Relaxed structures: Ca3SnO

In Ca3SnO, every Ca atom was replaced by Mg, Yb or Pb. Each began in the structure of Ca3SnO, and the atoms and the lattice relaxed within its symmetry.

Mg3SnO (Pm-3m), relaxed in PBEsol (VASP):
{"group": "Pm-3m", "cell": {"a": 4.343}, "sites": [["Mg", "3c", 0, 0.5, 0.5], ["O", "1b", 0.5, 0.5, 0.5], ["Sn", "1a", 0, 0, 0]]}

Pb3SnO (Pm-3m), held on the lattice of Ca3SnO, relaxed in PBEsol (VASP):
{"group": "Pm-3m", "cell": {"a": 4.779}, "sites": [["O", "1b", 0.5, 0.5, 0.5], ["Pb", "3c", 0, 0.5, 0.5], ["Sn", "1a", 0, 0, 0]]}
